Relaxed structures: CaMo2O4

In CaMo2O4, every Ca atom was replaced by Sr or Ba. Each began in the structure of CaMo2O4, and the atoms and the lattice relaxed within its symmetry.

CaMo2O4 (I41/amd), spin-polarized, relaxed in r2SCAN (our DFT code):
{"group": "I4_1/amd", "origin": 2, "cell": {"a": 6.848, "c": 7.174}, "sites": [["Ca", "4a", 0, 0.25, 0.875], ["Mo", "8d", 0, 0, 0.5], ["O", "16h", 0, 0.0666, 0.2101]]}

CaMo2O4 (I41/amd), spin-polarized, relaxed in BEEF-vdW (VASP):
{"group": "I4_1/amd", "origin": 2, "cell": {"a": 6.903, "c": 7.251}, "sites": [["Ca", "4b", 0, 0.25, 0.375], ["Mo", "8c", 0, 0, 0], ["O", "16h", 0, 0.0663, 0.71]]}

CaMo2O4 (I41/amd), spin-polarized, relaxed in r2SCAN0 (our DFT code):
{"group": "I4_1/amd", "origin": 2, "cell": {"a": 6.814, "c": 7.339}, "sites": [["Ca", "4b", 0, 0.25, 0.375], ["Mo", "8c", 0, 0, 0], ["O", "16h", 0, 0.0643, 0.7177]]}

SrMo2O4 (started in I41/amd), spin-polarized, relaxed in PBEsol (our DFT code):
{"group": "Imma", "cell": {"a": 6.949, "b": 6.95, "c": 7.142}, "sites": [["Mo", "4a", 0, 0, 0], ["Mo", "4d", 0.25, 0.25, 0.75], ["O", "8h", 0, 0.0766, 0.7138], ["O", "8i", 0.1734, 0.25, 0.0363], ["Sr", "4e", 0, 0.25, 0.3751]]}

SrMo2O4 (I41/amd), spin-polarized, relaxed in HSE06 (our DFT code):
{"group": "I4_1/amd", "origin": 2, "cell": {"a": 6.961, "c": 7.587}, "sites": [["Mo", "8c", 0, 0, 0], ["O", "16h", 0, 0.0709, 0.7278], ["Sr", "4b", 0, 0.25, 0.375]]}

SrMo2O4 (I41/amd), spin-polarized, relaxed in r2SCAN0 (our DFT code):
{"group": "I4_1/amd", "origin": 2, "cell": {"a": 6.96, "c": 7.592}, "sites": [["Mo", "8c", 0, 0, 0], ["O", "16h", 0, 0.0706, 0.7282], ["Sr", "4b", 0, 0.25, 0.375]]}

BaMo2O4 (Imma), spin-polarized, relaxed in BEEF-vdW (VASP):
{"group": "Imma", "cell": {"a": 7.151, "b": 7.151, "c": 8.079}, "sites": [["Ba", "4e", 0, 0.25, 0.6251], ["Mo", "4a", 0, 0, 0], ["Mo", "4c", 0.25, 0.25, 0.25], ["O", "8h", 0, 0.0745, 0.2588], ["O", "8i", 0.1756, 0.25, 0.9911]]}

BaMo2O4 (started in Imma), spin-polarized, relaxed in HSE06 (our DFT code):
{"group": "I4_1/amd", "origin": 2, "cell": {"a": 6.933, "c": 8.499}, "sites": [["Ba", "4b", 0, 0.25, 0.375], ["Mo", "8c", 0, 0, 0], ["O", "16h", 0, 0.0669, 0.7547]]}

BaMo2O4 (started in Imma), spin-polarized, relaxed in r2SCAN0 (our DFT code) (doubtful: it relaxed to a cell whose proportions differ from the given one's by over 8%):
{"group": "I4_1/amd", "origin": 2, "cell": {"a": 6.917, "c": 8.546}, "sites": [["Ba", "4b", 0, 0.25, 0.375], ["Mo", "8c", 0, 0, 0], ["O", "16h", 0, 0.0659, 0.756]]}

BaMo2O4 (I41/amd), held on the lattice of CaMo2O4, spin-polarized, relaxed in r2SCAN (our DFT code):
{"group": "I4_1/amd", "origin": 2, "cell": {"a": 6.848, "c": 7.173}, "sites": [["Ba", "4b", 0, 0.25, 0.375], ["Mo", "8c", 0, 0, 0], ["O", "16h", 0, 0.0796, 0.7217]]}

BaMo2O4 (I41/amd), held on the lattice of CaMo2O4, spin-polarized, relaxed in HSE06 (our DFT code):
{"group": "I4_1/amd", "origin": 2, "cell": {"a": 6.813, "c": 7.336}, "sites": [["Ba", "4b", 0, 0.25, 0.375], ["Mo", "8c", 0, 0, 0], ["O", "16h", 0, 0.0775, 0.727]]}

BaMo2O4 (I41/amd), held on the lattice of CaMo2O4, spin-polarized, relaxed in r2SCAN0 (our DFT code):
{"group": "I4_1/amd", "origin": 2, "cell": {"a": 6.811, "c": 7.356}, "sites": [["Ba", "4b", 0, 0.25, 0.375], ["Mo", "8c", 0, 0, 0], ["O", "16h", 0, 0.0771, 0.728]]}
